Mg4Au3Bi (R-3m)

The starting structure is a calculated one from the Alexandria database (agm005952775).

r2SCAN: meta-GGA DFT (our DFT code), gave the structure
PBEsol: plane-wave DFT (our DFT code), relaxed for itself
MACE-MPA-0: machine-learned potential, relaxed for itself

Computing times, on virtual CPUs of a shared AMD EPYC server
Method | k-points | One run
r2SCAN (our DFT code) | 10×10×10 | 2.2 min on 1 CPU
r2SCAN (VASP) | 10×10×10 | not given
PBEsol (our DFT code) | 10×10×10 | 79 s on 1 CPU
OFR2 (VASP) | 10×10×10 | not given
r2SCAN+SOC (our DFT code) | 10×10×10 | 1.8 min on 4 CPUs
HISS (our DFT code) | 10×10×10 | 91 s on 16 CPUs
HSE06 (our DFT code) | 10×10×10 | 59 s on 16 CPUs
MACE-MPA-0 | n/a | under 1 s on 1 CPU
One run is the wall time to compute the 8-atom cell from scratch, at fixed geometry with those k-points, plus any analysis of its bands, orbitals and charges, which differs between methods.

The density of states is a broadened average over interpolated bands, and can be 20% or more from the value at the Fermi level itself. The k-mesh alone can make changes of about 3% in the density of states, so its trend here is hardly resolved.

{"space_group": "R-3m (No. 166, hexagonal axes)", "abc_angstrom": [4.65, 4.65, 25.828], "angles": [90, 90, 120], "sites": [["Mg", "6c", 0, 0, 0.1096], ["Mg", "6c", 0, 0, 0.3724], ["Au", "3a", 0, 0, 0], ["Au", "6c", 0, 0, 0.2666], ["Bi", "3b", 0, 0, 0.5]]}

Property | Method and value
Formation energy (eV/atom) | r2SCAN gives −0.453, PBEsol gives −0.445, MACE-MPA-0 gives −0.449
Bulk modulus (GPa) | PBEsol gives 64, MACE-MPA-0 gives 56
Density of states within 0.4 eV of E_F (states/eV per atom) | r2SCAN gives 0.28, PBEsol gives 0.29
Shear modulus (GPa) | PBEsol gives 18, MACE-MPA-0 gives 16

At 0 K, PBEsol finds no imaginary vibration at the zone centre.